Relaxed structures: Fe8Co7Ni

Biaxial strain was applied to Fe8Co7Ni in the (001) plane. Positive strain is tensile. The atoms and the rest of the lattice relaxed, so that the only stress is the imposed one.

Fe8Co7Ni (P4/mmm), +2% biaxial strain in the (001) plane, spin-polarized, relaxed in PBE (VASP):
{"group": "P4/mmm", "cell": {"a": 2.903, "c": 22.112}, "sites": [["Co", "1d", 0.5, 0.5, 0.5], ["Co", "2h", 0.5, 0.5, 0.1232], ["Co", "2h", 0.5, 0.5, 0.249], ["Co", "2h", 0.5, 0.5, 0.3745], ["Fe", "2g", 0, 0, 0.0621], ["Fe", "2g", 0, 0, 0.1863], ["Fe", "2g", 0, 0, 0.3117], ["Fe", "2g", 0, 0, 0.4373], ["Ni", "1c", 0.5, 0.5, 0]]}

Fe8Co7Ni (P4/mmm), +2% biaxial strain in the (001) plane, other dimensions held, spin-polarized, relaxed in PBE (VASP):
{"group": "P4/mmm", "cell": {"a": 2.903, "c": 22.648}, "sites": [["Co", "1d", 0.5, 0.5, 0.5], ["Co", "2h", 0.5, 0.5, 0.1238], ["Co", "2h", 0.5, 0.5, 0.2494], ["Co", "2h", 0.5, 0.5, 0.3747], ["Fe", "2g", 0, 0, 0.0627], ["Fe", "2g", 0, 0, 0.1868], ["Fe", "2g", 0, 0, 0.312], ["Fe", "2g", 0, 0, 0.4374], ["Ni", "1c", 0.5, 0.5, 0]]}
